Relaxed structures: NbS

In NbS, every Nb atom was replaced by V, Ni, Sb or Ta. Each began in the structure of NbS, and the atoms and the lattice relaxed within its symmetry.

NbS (P63/mmc), relaxed in SCAN (VASP):
{"group": "P6_3/mmc", "cell": {"a": 3.3, "c": 6.668}, "sites": [["Nb", "2a", 0, 0, 0], ["S", "2c", "1/3", "2/3", 0.25]]}

VS (P63/mmc), unstable to distortion according to a learned potential, relaxed in SCAN (VASP):
{"group": "P6_3/mmc", "cell": {"a": 3.162, "c": 6.076}, "sites": [["S", "2c", "1/3", "2/3", 0.25], ["V", "2a", 0, 0, 0]]}

NiS (P63/mmc), relaxed in r2SCAN (VASP):
{"group": "P6_3/mmc", "cell": {"a": 3.413, "c": 5.216}, "sites": [["Ni", "2a", 0, 0, 0], ["S", "2c", "1/3", "2/3", 0.25]]}

NiS (P63/mmc), relaxed in SCAN (VASP):
{"group": "P6_3/mmc", "cell": {"a": 3.405, "c": 5.194}, "sites": [["Ni", "2a", 0, 0, 0], ["S", "2c", "1/3", "2/3", 0.25]]}

SbS (P63/mmc), unstable to distortion according to a learned potential, relaxed in SCAN (VASP):
{"group": "P6_3/mmc", "cell": {"a": 3.62, "c": 7.972}, "sites": [["S", "2c", "1/3", "2/3", 0.25], ["Sb", "2a", 0, 0, 0]]}

TaS (P63/mmc), relaxed in SCAN (VASP):
{"group": "P6_3/mmc", "cell": {"a": 3.224, "c": 6.707}, "sites": [["S", "2c", "1/3", "2/3", 0.25], ["Ta", "2a", 0, 0, 0]]}
